Relaxed structures: CdMnTi2O6

One point defect at a time was put into CdMnTi2O6: O vacancy (site 3 of 6); Ti vacancy (site 2 of 2); Ti-on-Cd antisite. The perfect cell has 40 atoms. Its lattice was held, and the atoms relaxed.

CdMnTi2O6 (Pc), spin-polarized, not the ground state, relaxed in PBEsol:
{"group": "Pc", "cell": {"a": 5.192, "b": 5.354, "c": 9.184, "beta": 124.28}, "sites": [["Cd", "2a", 0.2468, 0.2065, 0.7569], ["Mn", "2a", 0.7781, 0.296, 0.2669], ["O", "2a", 0.126, 0.0399, 0.4344], ["O", "2a", 0.2257, 0.4752, 0.9348], ["O", "2a", 0.3633, 0.2163, 0.2422], ["O", "2a", 0.6492, 0.2994, 0.7431], ["O", "2a", 0.7359, 0.0789, 0.0559], ["O", "2a", 0.8502, 0.4303, 0.5391], ["Ti", "2a", 0.0094, 0.2478, 0.0093], ["Ti", "2a", 0.5056, 0.2518, 0.5076]]}

A neutral O vacancy (site 3 of 6) in CdMnTi2O6 (Pc), 40-atom cell, spin-polarized, not the ground state, relaxed in PBEsol:
39
Lattice="-5.1918 5.3537 -0.0063 -5.1918 -5.3537 -0.0063 0.0092 0 7.5883" pbc="T T T"
O -6.274 -2.545 0.494
O -6.75 0.185 0.484
O -1.585 0.184 0.488
O -6.265 2.771 0.509
Mn -7.772 1.53 1.677
Mn -2.513 1.596 1.714
Cd -5.226 -1.111 1.847
Cd -5.22 4.287 1.787
O -8.264 -1.577 1.935
O -4.57 -4.171 1.966
O -3.074 -1.634 1.962
O -4.5 1.122 1.997
O -1.643 0.412 3.315
O -6.823 0.472 3.352
O -6.18 -2.279 3.485
O -6.102 3.119 3.516
Ti -5.239 -3.999 3.714
Ti -2.574 -1.354 3.715
Ti -7.808 -1.314 3.718
Ti -5.226 1.452 3.673
O -9.338 -0.126 4.304
O -3.698 2.62 4.292
O -3.768 -2.649 4.358
Mn -5.106 -1.501 5.496
Cd -2.835 0.949 5.487
Cd -7.834 1.153 5.596
Mn -5.079 3.824 5.574
O -5.781 -3.803 5.723
O -7.117 -1.128 5.728
O -5.646 1.538 5.723
O -1.912 -1.238 5.767
O -4.222 -0.447 7.124
O -9.419 -0.423 7.155
O -3.575 -3.084 7.286
O -3.548 2.284 7.278
Ti -5.243 -4.01 7.457
Ti -2.557 -1.37 7.509
Ti -7.753 -1.349 7.471
Ti -5.178 1.326 7.504

A neutral Ti vacancy (site 2 of 2) in CdMnTi2O6 (Pc), 40-atom cell, spin-polarized, not the ground state, relaxed in PBEsol:
39
Lattice="-5.1918 5.3537 -0.0063 -5.1918 -5.3537 -0.0063 0.0092 0 7.5883" pbc="T T T"
Ti -5.269 1.353 -0.001
Ti -7.869 -1.315 0.11
Ti -5.092 -3.949 0.228
O -6.233 -2.159 0.328
O -6.928 0.565 0.382
O -1.642 0.775 0.742
O -4.425 1.1 1.682
O -8.409 -1.57 1.822
Cd -5.022 -1.13 1.809
Cd -5.507 4.27 1.753
O -4.363 -4.205 1.946
O -2.987 -1.861 1.978
Mn -2.582 1.521 2.219
Mn -7.709 1.717 2.247
O -6.258 2.641 3.071
O -6.236 -2.554 3.19
O -6.854 0.206 3.157
O -1.525 0.196 3.267
Ti -2.648 -1.366 3.825
Ti -5.135 1.263 3.794
O -3.424 2.149 3.821
Ti -5.275 -3.954 3.904
Ti -7.822 -1.305 3.862
O -4.225 -0.439 4.062
O -3.575 -3.134 4.214
O -9.464 -0.645 4.448
O -1.713 -1.21 5.407
O -6.981 -1.078 5.54
O -5.614 1.666 5.465
O -5.831 -3.643 5.65
Cd -7.771 1.292 5.918
Mn -5.174 3.77 6.003
Mn -5.259 -1.746 6.098
Cd -2.586 0.694 6.233
O -4.52 -0.197 6.842
O -3.615 2.647 6.852
O -3.953 -2.703 7.02
O -9.432 -0.132 7.138
O -5.964 3.11 7.546

A neutral Ti-on-Cd antisite in CdMnTi2O6 (Pc), 40-atom cell, spin-polarized, not the ground state, relaxed in PBEsol:
40
Lattice="-5.1918 5.3537 -0.0063 -5.1918 -5.3537 -0.0063 0.0092 0 7.5883" pbc="T T T"
Ti -2.585 -1.397 0.003
O -6.178 2.988 0.342
O -6.17 -2.381 0.365
O -6.803 0.335 0.438
O -1.717 0.351 0.389
O -4.628 -4.213 1.872
O -8.242 -1.651 1.89
O -3.088 -1.652 1.88
Cd -5.247 -1.054 1.882
O -4.562 1.177 1.891
Mn -7.77 1.494 1.902
Mn -2.541 1.593 1.872
Cd -5.197 4.266 1.883
O -1.691 0.338 3.329
O -6.16 -2.377 3.405
O -6.79 0.329 3.352
O -6.171 2.976 3.423
Ti -5.267 -4.031 3.791
Ti -2.575 -1.384 3.763
Ti -7.75 -1.346 3.81
Ti -5.139 1.365 3.81
O -3.693 -2.902 4.247
O -9.417 -0.336 4.228
O -3.442 2.291 4.35
O -4.11 -0.208 4.385
O -6.02 -3.865 5.67
Mn -5.1 -1.655 5.671
O -7.12 -1.117 5.683
O -1.997 -1.015 5.675
Ti -2.802 0.923 5.706
Cd -7.829 1.08 5.664
O -5.685 1.685 5.682
Mn -5.166 3.82 5.679
O -4.119 -0.211 6.984
O -3.446 2.297 7.048
O -3.7 -2.89 7.076
O -9.414 -0.335 7.115
Ti -7.744 -1.332 7.545
Ti -5.144 1.365 7.544
Ti -5.261 -4.029 7.56
